Relaxed structures: BaSrIrO4

Biaxial strain was applied to BaSrIrO4 in the (001) plane. Positive strain is tensile. The atoms and the rest of the lattice relaxed, so that the only stress is the imposed one.

BaSrIrO4 (I4mm), unstable to distortion according to a learned potential, relaxed in PBEsol (VASP):
{"group": "I4mm", "cell": {"a": 3.951, "c": 12.964}, "sites": [["Ba", "2a", 0, 0, 0.3505], ["Ir", "2a", 0, 0, 0.9973], ["O", "2a", 0, 0, 0.1552], ["O", "2a", 0, 0, 0.8367], ["O", "4b", 0, 0.5, 0.0093], ["Sr", "2a", 0, 0, 0.6418]]}

BaSrIrO4 (I4mm), -1% biaxial strain in the (001) plane, relaxed in PBEsol (VASP):
{"group": "I4mm", "cell": {"a": 3.911, "c": 13.039}, "sites": [["Ba", "2a", 0, 0, 0.3498], ["Ir", "2a", 0, 0, 0.9969], ["O", "2a", 0, 0, 0.1548], ["O", "2a", 0, 0, 0.8368], ["O", "4b", 0, 0.5, 0.0098], ["Sr", "2a", 0, 0, 0.642]]}

BaSrIrO4 (I4mm), -2% biaxial strain in the (001) plane, relaxed in PBEsol (VASP):
{"group": "I4mm", "cell": {"a": 3.871, "c": 13.114}, "sites": [["Ba", "2a", 0, 0, 0.3493], ["Ir", "2a", 0, 0, 0.9966], ["O", "2a", 0, 0, 0.1543], ["O", "2a", 0, 0, 0.8369], ["O", "4b", 0, 0.5, 0.0103], ["Sr", "2a", 0, 0, 0.6422]]}

BaSrIrO4 (I4mm), -3% biaxial strain in the (001) plane, relaxed in PBEsol (VASP):
{"group": "I4mm", "cell": {"a": 3.832, "c": 13.191}, "sites": [["Ba", "2a", 0, 0, 0.3488], ["Ir", "2a", 0, 0, 0.9962], ["O", "2a", 0, 0, 0.1539], ["O", "2a", 0, 0, 0.837], ["O", "4b", 0, 0.5, 0.0109], ["Sr", "2a", 0, 0, 0.6424]]}

BaSrIrO4 (I4mm), -3% biaxial strain in the (001) plane, other dimensions held, relaxed in PBEsol (VASP):
{"group": "I4mm", "cell": {"a": 3.832, "c": 12.965}, "sites": [["Ba", "2a", 0, 0, 0.3491], ["Ir", "2a", 0, 0, 0.9962], ["O", "2a", 0, 0, 0.1549], ["O", "2a", 0, 0, 0.8353], ["O", "4b", 0, 0.5, 0.0107], ["Sr", "2a", 0, 0, 0.6432]]}
